Crystal record: Sc2Zr2FeRuCo2 (I4mm)

This crystal was modelled from ScZrRuCo (P4mm) by replacing 50% of the Ru by Fe in an ordered pattern.

Structure relaxed by r2SCAN in a DFT program. Relaxed separately: the hybrid HSE06 and PBEsol.

Computing times, on virtual CPUs of a shared AMD EPYC server
Method | k-points | One run
r2SCAN | 9×9×9 | 2.1 min on 1 CPU
PBEsol | 9×9×9 | 59 s on 1 CPU
r2SCAN+rVV10 | 9×9×9 | 70 s on 1 CPU
HSE06 | 7×7×7 | 60 s on 8 CPUs
HISS | 7×7×7 | 66 s on 8 CPUs
One run is the wall time to compute the 8-atom cell from scratch, at fixed geometry with those k-points, plus any analysis of its bands, orbitals and charges, which differs between methods.

The properties listed below are for a state with no moment on Co or Fe. HSE06 tends to make a metal's bands too wide and its moments too large, so a GGA is often nearer to measurement. The density of states is a broadened average over interpolated bands, and can be 20% or more from the value at the Fermi level itself.

data_Sc2Zr2FeRuCo2
_symmetry_space_group_name_H-M 'I4mm'
_symmetry_Int_Tables_number 107
_cell_length_a 4.492
_cell_length_b 4.492
_cell_length_c 12.554
_cell_angle_alpha 90
_cell_angle_beta 90
_cell_angle_gamma 90
loop_
_atom_site_label
_atom_site_fract_x
_atom_site_fract_y
_atom_site_fract_z
Sc1 0 0.5 0.4989
Co1 0 0 0.1275
Co2 0 0 0.6251
Zr1 0 0.5 0.2478
Fe1 0 0 0.3696
Ru1 0 0 0.8719

Property | Method and value
Formation energy (eV/atom) | r2SCAN gives −0.294, HSE06 gives −0.234, PBEsol gives −0.389
Volume per atom (Å³) | r2SCAN gives 15.83, HSE06 gives 15.82, PBEsol gives 15.40
Bulk modulus (GPa) | HSE06 gives 150, PBEsol gives 154
Density of states within 0.4 eV of E_F (states/eV per atom) | r2SCAN gives 0.43, HSE06 gives 0.28, PBEsol gives 0.53
Shear modulus (GPa) | HSE06 gives 80, PBEsol gives 68
Debye temperature from elasticity (K) | HSE06 gives 440, PBEsol gives 405

It has no band gap in r2SCAN. It has none in HSE06 or HISS either.

At 0 K, r2SCAN finds no imaginary vibration at the zone centre. Its r2SCAN energy of mixing from ScZrRuCo and ScZrFeCo in the P4mm structure is +7 meV/atom.